Computed properties of CuAgAl2Se4 (I-4)

This crystal was built from CuInSe2 (I-42d) by replacing In by Al, then making a 1 + 1 superlattice of Cu and Ag (110) planes.

Method
PBE: plane-wave DFT (our DFT code), gave the structure
PBE0+D3(BJ)-ATM: hybrid DFT (our DFT code), at the PBE geometry
PET-MAD-S 1.6: machine-learned potential, relaxed for itself
TPSS: meta-GGA DFT (VASP), at the PBE geometry

Computing times, on virtual CPUs of a shared Intel Xeon (Granite Rapids) server
Method | k-points | One run
PBE (our DFT code) | 5×5×5 | 58 s on 1 CPU
TPSS (VASP) | 5×5×5 | not given
PBE0+D3(BJ)-ATM (our DFT code) | 3×3×3 | 3.5 min on 1 CPU
PET-MAD-S 1.6 | n/a | under 1 s on 1 CPU
One run is the wall time to compute the 8-atom cell from scratch, at fixed geometry with those k-points, plus any analysis of its bands, orbitals and charges, which differs between methods.

Properties
Property | Method and value
Band gap (eV) | PBE gives 0.85, PBE0+D3(BJ)-ATM gives 2.73, TPSS gives 1.04
Formation energy (eV/atom) | PBE gives −0.615, PET-MAD-S 1.6 gives −0.741
Volume per atom (Å³) | PBE gives 23.70, PET-MAD-S 1.6 gives 23.07
Bulk modulus (GPa) | PET-MAD-S 1.6 gives 61
Harmonic-mean electron mass (m_e) | PBE gives 0.115
Harmonic-mean hole mass (m_e) | PBE gives 0.39

In PBE the gap is direct; the valence edge is mainly Se p and Cu d; the conduction edge is mainly Al s and Se s.

Stability
At 0 K, PET-MAD-S 1.6 finds no imaginary vibration in a supercell of 64 atoms.

Structure
The crystal is tetragonal (I-4). Its primitive cell in fractional coordinates:
a, b, c = 5.818, 5.818, 6.95 Å; α, β, γ = 65.25°, 65.25°, 90°
Ag 0 0 0
Cu 0.25 0.75 0.5
Se 0.8635 0.3959 0.7365
Se 0.4 0.8677 0.7365
Se 0.6041 0.6 0.2635
Se 0.1323 0.1365 0.2635
Al 0.5 0.5 0
Al 0.75 0.25 0.5

Al has 4 Se at 2.43 to 2.44 Å; Cu has 4 Se at 2.46 Å; Ag has 4 Se at 2.64 Å.